Relaxed structures: Ag2InGaTe4

In Ag2InGaTe4, every Ag atom was replaced by Na or Au. Each began in the structure of Ag2InGaTe4, and the atoms and the lattice relaxed within its symmetry.

Ag2InGaTe4 (I-42m), relaxed in PBEsol (VASP):
{"group": "I-42m", "cell": {"a": 6.269, "c": 12.782}, "sites": [["Ag", "4d", 0, 0.5, 0.25], ["Ga", "2b", 0, 0, 0.5], ["In", "2a", 0, 0, 0], ["Te", "8i", 0.2375, 0.2375, 0.6261]]}

Ag2InGaTe4 (I-42m), relaxed in SCAN+rVV10 (VASP):
{"group": "I-42m", "cell": {"a": 6.239, "c": 12.897}, "sites": [["Ag", "4d", 0, 0.5, 0.25], ["Ga", "2b", 0, 0, 0.5], ["In", "2a", 0, 0, 0], ["Te", "8i", 0.2375, 0.2375, 0.6254]]}

Ag2InGaTe4 (I-42m), relaxed in B1WC (VASP):
{"group": "I-42m", "cell": {"a": 6.212, "c": 12.872}, "sites": [["Ag", "4d", 0, 0.5, 0.25], ["Ga", "2b", 0, 0, 0.5], ["In", "2a", 0, 0, 0], ["Te", "8i", 0.2376, 0.2376, 0.6241]]}

Na2InGaTe4 (I-42m), relaxed in SCAN+rVV10 (VASP):
{"group": "I-42m", "cell": {"a": 6.194, "c": 14.776}, "sites": [["Ga", "2b", 0, 0, 0.5], ["In", "2a", 0, 0, 0], ["Na", "4d", 0, 0.5, 0.25], ["Te", "8i", 0.2371, 0.2371, 0.6093]]}

Au2InGaTe4 (I-42m), relaxed in SCAN+rVV10 (VASP):
{"group": "I-42m", "cell": {"a": 6.271, "c": 12.366}, "sites": [["Au", "4d", 0, 0.5, 0.25], ["Ga", "2b", 0, 0, 0.5], ["In", "2a", 0, 0, 0], ["Te", "8i", 0.2381, 0.2381, 0.6312]]}

Au2InGaTe4 (I-42m), relaxed in HSE06 (VASP):
{"group": "I-42m", "cell": {"a": 6.313, "c": 12.715}, "sites": [["Au", "4d", 0, 0.5, 0.25], ["Ga", "2b", 0, 0, 0.5], ["In", "2a", 0, 0, 0], ["Te", "8i", 0.2381, 0.2381, 0.627]]}

Au2InGaTe4 (I-42m), held on the lattice of Ag2InGaTe4, relaxed in PBEsol (VASP):
{"group": "I-42m", "cell": {"a": 6.269, "c": 12.782}, "sites": [["Au", "4d", 0, 0.5, 0.25], ["Ga", "2b", 0, 0, 0.5], ["In", "2a", 0, 0, 0], ["Te", "8i", 0.2378, 0.2378, 0.629]]}

Au2InGaTe4 (I-42m), held on the lattice of Ag2InGaTe4, relaxed in SCAN+rVV10 (VASP):
{"group": "I-42m", "cell": {"a": 6.24, "c": 12.896}, "sites": [["Au", "4d", 0, 0.5, 0.25], ["Ga", "2b", 0, 0, 0.5], ["In", "2a", 0, 0, 0], ["Te", "8i", 0.2383, 0.2383, 0.631]]}

Au2InGaTe4 (I-42m), held on the lattice of Ag2InGaTe4, relaxed in HSE06 (VASP):
{"group": "I-42m", "cell": {"a": 6.274, "c": 13.16}, "sites": [["Au", "4d", 0, 0.5, 0.25], ["Ga", "2b", 0, 0, 0.5], ["In", "2a", 0, 0, 0], ["Te", "8i", 0.2382, 0.2382, 0.6263]]}
